Relaxed structures: Co2Cu5

Films of Co2Cu5 were cut with (001) or (100) faces. Each has the bulk's composition, and bare surfaces. Indices refer to the conventional cell of the ordered crystal (C2/m). On the cubic axes of the simpler crystal in which Co and Cu aren't told apart, (001) is of the type {311} and (100) is of the type {221}. The in-plane lattice was held at the bulk's, and all atoms relaxed.

Co2Cu5 (C2/m), spin-polarized, relaxed in r2SCAN:
{"group": "C2/m", "cell": {"a": 8.277, "b": 2.495, "c": 7.691, "beta": 96.08}, "sites": [["Co", "4i", 0.1435, 0, 0.5631], ["Cu", "2a", 0, 0, 0], ["Cu", "4i", 0.0699, 0.5, 0.2832], ["Cu", "4i", 0.2139, 0.5, 0.855]]}

Co2Cu5 (C2/m), spin-polarized, relaxed in r2SCAN+rVV10:
{"group": "C2/m", "cell": {"a": 8.245, "b": 2.485, "c": 7.657, "beta": 96.09}, "sites": [["Co", "4i", 0.1434, 0, 0.5633], ["Cu", "2a", 0, 0, 0], ["Cu", "4i", 0.0699, 0.5, 0.2832], ["Cu", "4i", 0.2139, 0.5, 0.8551]]}

The (001) surface of Co2Cu5 (C2/m), 7.6 Å film, spin-polarized, relaxed in r2SCAN:
7
Lattice="4.3226 -0.0009 0 -0.7198 2.3893 0 0 0 19.6163" pbc="T T F"
Co 0.691 0.208 6.62
Cu 2.838 0.855 7.562
Cu 0.684 1.509 8.723
Cu 2.821 2.153 9.808
Cu 1.355 0.408 10.893
Cu 3.523 1.061 12.055
Co 1.347 1.709 12.997

The (001) surface of Co2Cu5 (C2/m), 7.6 Å film, spin-polarized, relaxed in PBEsol:
7
Lattice="4.3004 0 0 -0.7156 2.3754 0 0 0 19.6163" pbc="T T F"
Co 0.688 0.207 6.662
Cu 2.821 0.85 7.545
Cu 0.68 1.5 8.728
Cu 2.807 2.141 9.808
Cu 1.349 0.406 10.888
Cu 3.508 1.057 12.072
Co 1.34 1.699 12.954

The (001) surface of Co2Cu5 (C2/m), 7.6 Å film, spin-polarized, relaxed in r2SCAN+rVV10:
7
Lattice="4.3057 -0.0007 0 -0.7169 2.3797 0 0 0 19.6163" pbc="T T F"
Co 0.693 0.209 6.623
Cu 2.83 0.852 7.57
Cu 0.681 1.503 8.726
Cu 2.81 2.144 9.808
Cu 1.35 0.407 10.89
Cu 3.507 1.056 12.046
Co 1.337 1.701 12.993

The (100) surface of Co2Cu5 (C2/m), 8.2 Å film, spin-polarized, relaxed in r2SCAN:
14
Lattice="2.4953 0 0 0 7.6904 0 0 0 20.6004" pbc="T T F"
Cu 0 0.945 6.537
Co 1.248 3.009 7.194
Cu 0 5.125 7.615
Cu 1.248 7.213 8.143
Cu 0 1.609 8.884
Co 1.248 3.771 9.427
Cu 0 5.985 9.954
Cu 1.248 0.373 10.646
Co 0 2.586 11.174
Cu 1.248 4.749 11.716
Cu 0 6.835 12.457
Cu 1.248 1.233 12.985
Co 0 3.348 13.406
Cu 1.248 5.413 14.064

The (100) surface of Co2Cu5 (C2/m), 8.2 Å film, spin-polarized, relaxed in r2SCAN+rVV10:
14
Lattice="2.4853 0 0 0 7.6575 0 0 0 20.6004" pbc="T T F"
Cu 0 0.934 6.546
Co 1.243 2.998 7.199
Cu 0 5.108 7.618
Cu 1.243 7.184 8.156
Cu 0 1.605 8.887
Co 1.243 3.757 9.428
Cu 0 5.957 9.957
Cu 1.243 0.373 10.644
Co 0 2.574 11.173
Cu 1.243 4.726 11.713
Cu 0 6.804 12.444
Cu 1.243 1.223 12.982
Co 0 3.333 13.402
Cu 1.243 5.397 14.054
